Relaxed structures: NbPd3

Superlattices of NbPd3 and TaPd3 were built with (010) interfaces. Each has n planes of Nb and then n of Ta, and n was varied. Each stands free: its atoms and lattice relaxed, so the two kinds of layer share one in-plane lattice. The two pure crystals are given unstrained, in the same structure.

NbPd3 (Pmmn), relaxed in SOGGA (VASP):
{"group": "Pmmn", "origin": 2, "cell": {"a": 4.515, "b": 5.446, "c": 4.819}, "sites": [["Nb", "2a", 0.25, 0.25, 0.1567], ["Pd", "2b", 0.25, 0.75, 0.1615], ["Pd", "4e", 0.25, 0.0003, 0.6639]]}

TaNbPd6 (Pmm2), 1 + 1 superlattice, relaxed in PBEsol (VASP):
{"group": "Pmm2", "cell": {"a": 4.531, "b": 5.463, "c": 4.833}, "sites": [["Nb", "1a", 0, 0, 0.8429], ["Pd", "1b", 0, 0.5, 0.8401], ["Pd", "1c", 0.5, 0, 0.1604], ["Pd", "2g", 0, 0.25, 0.3359], ["Pd", "2h", 0.5, 0.2505, 0.664], ["Ta", "1d", 0.5, 0.5, 0.1568]]}

TaNbPd6 (Pmm2), 1 + 1 superlattice, relaxed in SOGGA (VASP):
{"group": "Pmm2", "cell": {"a": 4.516, "b": 5.446, "c": 4.818}, "sites": [["Nb", "1a", 0, 0, 0.8428], ["Pd", "1b", 0, 0.5, 0.8393], ["Pd", "1c", 0.5, 0, 0.161], ["Pd", "2g", 0, 0.2499, 0.3361], ["Pd", "2h", 0.5, 0.2505, 0.6639], ["Ta", "1d", 0.5, 0.5, 0.1569]]}

TaNbPd6 (P21/m), 2 + 2 superlattice, relaxed in PBEsol (VASP):
{"group": "P2_1/m", "cell": {"a": 4.832, "b": 4.531, "c": 10.932, "beta": 90.0}, "sites": [["Nb", "2e", 0.1573, 0.75, 0.6247], ["Pd", "2e", 0.1595, 0.75, 0.8755], ["Pd", "2e", 0.1607, 0.75, 0.3745], ["Pd", "2e", 0.3357, 0.25, 0.4999], ["Pd", "2e", 0.3357, 0.25, 0.7505], ["Pd", "2e", 0.336, 0.25, 0.2498], ["Pd", "2e", 0.336, 0.25, 0.9999], ["Ta", "2e", 0.1571, 0.75, 0.1253]]}

TaNbPd6 (P21/m), 2 + 2 superlattice, relaxed in SOGGA (VASP):
{"group": "P2_1/m", "cell": {"a": 4.817, "b": 4.514, "c": 10.899, "beta": 90.0}, "sites": [["Nb", "2e", 0.1573, 0.75, 0.8752], ["Pd", "2e", 0.1604, 0.75, 0.6246], ["Pd", "2e", 0.1614, 0.75, 0.1254], ["Pd", "2e", 0.3358, 0.25, 0.0002], ["Pd", "2e", 0.3358, 0.25, 0.7496], ["Pd", "2e", 0.336, 0.25, 0.2501], ["Pd", "2e", 0.336, 0.25, 0.5001], ["Ta", "2e", 0.1572, 0.75, 0.3747]]}

TaPd3 (Pmmn), relaxed in SOGGA (VASP):
{"group": "Pmmn", "origin": 2, "cell": {"a": 4.516, "b": 5.446, "c": 4.817}, "sites": [["Pd", "2b", 0.25, 0.75, 0.1602], ["Pd", "4e", 0.25, 0.0002, 0.664], ["Ta", "2a", 0.25, 0.25, 0.1575]]}
